Relaxed structures: CrNi5Cu2

In CrNi5Cu2, every Ni atom was replaced by Fe, Co or Pd. Each began in the structure of CrNi5Cu2, and the atoms and the lattice relaxed within its symmetry.

CrNi5Cu2 (I4/mmm), spin-polarized, relaxed in PBEsol (our DFT code):
{"group": "I4/mmm", "cell": {"a": 3.508, "c": 13.858}, "sites": [["Cr", "2a", 0, 0, 0], ["Cu", "4e", 0, 0, 0.2512], ["Ni", "2b", 0, 0, 0.5], ["Ni", "8g", 0, 0.5, 0.1213]]}

CrNi5Cu2 (I4/mmm), spin-polarized, relaxed in BEEF-vdW (VASP) (doubtful):
{"group": "I4/mmm", "cell": {"a": 3.587, "c": 14.185}, "sites": [["Cr", "2a", 0, 0, 0], ["Cu", "4e", 0, 0, 0.2508], ["Ni", "2b", 0, 0, 0.5], ["Ni", "8g", 0, 0.5, 0.1217]]}

CrNi5Cu2 (I4/mmm), spin-polarized, relaxed in HSE06 (our DFT code) (doubtful):
{"group": "I4/mmm", "cell": {"a": 3.534, "c": 15.173}, "sites": [["Cr", "2a", 0, 0, 0], ["Cu", "4e", 0, 0, 0.2482], ["Ni", "2b", 0, 0, 0.5], ["Ni", "8g", 0, 0.5, 0.1265]]}

CrCo5Cu2 (I4/mmm), spin-polarized, relaxed in PBEsol (our DFT code) (doubtful):
{"group": "I4/mmm", "cell": {"a": 3.482, "c": 13.961}, "sites": [["Co", "2b", 0, 0, 0.5], ["Co", "8g", 0, 0.5, 0.1207], ["Cr", "2a", 0, 0, 0], ["Cu", "4e", 0, 0, 0.2509]]}

CrCo5Cu2 (I4/mmm), spin-polarized, relaxed in BEEF-vdW (VASP) (doubtful):
{"group": "I4/mmm", "cell": {"a": 3.538, "c": 14.544}, "sites": [["Co", "2b", 0, 0, 0.5], ["Co", "8g", 0, 0.5, 0.121], ["Cr", "2a", 0, 0, 0], ["Cu", "4e", 0, 0, 0.2513]]}

CrPd5Cu2 (I4/mmm), spin-polarized, not the ground state, relaxed in PBEsol (our DFT code):
{"group": "I4/mmm", "cell": {"a": 3.866, "c": 14.535}, "sites": [["Cr", "2a", 0, 0, 0], ["Cu", "4e", 0, 0, 0.2499], ["Pd", "2b", 0, 0, 0.5], ["Pd", "8g", 0, 0.5, 0.1298]]}

CrPd5Cu2 (I4/mmm), spin-polarized, not the ground state, relaxed in BEEF-vdW (VASP):
{"group": "I4/mmm", "cell": {"a": 3.977, "c": 14.945}, "sites": [["Cr", "2a", 0, 0, 0], ["Cu", "4e", 0, 0, 0.2501], ["Pd", "2b", 0, 0, 0.5], ["Pd", "8g", 0, 0.5, 0.1306]]}

CrPd5Cu2 (I4/mmm), held on the lattice of CrNi5Cu2, spin-polarized, relaxed in r2SCAN (our DFT code):
{"group": "I4/mmm", "cell": {"a": 3.535, "c": 14.003}, "sites": [["Cr", "2a", 0, 0, 0], ["Cu", "4e", 0, 0, 0.2498], ["Pd", "2b", 0, 0, 0.5], ["Pd", "8g", 0, 0.5, 0.1306]]}

CrPd5Cu2 (I4/mmm), held on the lattice of CrNi5Cu2, spin-polarized, relaxed in PBEsol (our DFT code):
{"group": "I4/mmm", "cell": {"a": 3.508, "c": 13.858}, "sites": [["Cr", "2a", 0, 0, 0], ["Cu", "4e", 0, 0, 0.2499], ["Pd", "2b", 0, 0, 0.5], ["Pd", "8g", 0, 0.5, 0.1297]]}

CrPd5Cu2 (I4/mmm), held on the lattice of CrNi5Cu2, spin-polarized, relaxed in BEEF-vdW (VASP):
{"group": "I4/mmm", "cell": {"a": 3.588, "c": 14.181}, "sites": [["Cr", "2a", 0, 0, 0], ["Cu", "4e", 0, 0, 0.2498], ["Pd", "2b", 0, 0, 0.5], ["Pd", "8g", 0, 0.5, 0.1299]]}

CrPd5Cu2 (I4/mmm), held on the lattice of CrNi5Cu2, spin-polarized, relaxed in HSE06 (our DFT code) (doubtful):
{"group": "I4/mmm", "cell": {"a": 3.535, "c": 15.172}, "sites": [["Cr", "2a", 0, 0, 0], ["Cu", "4e", 0, 0, 0.25], ["Pd", "2b", 0, 0, 0.5], ["Pd", "8g", 0, 0.5, 0.1309]]}
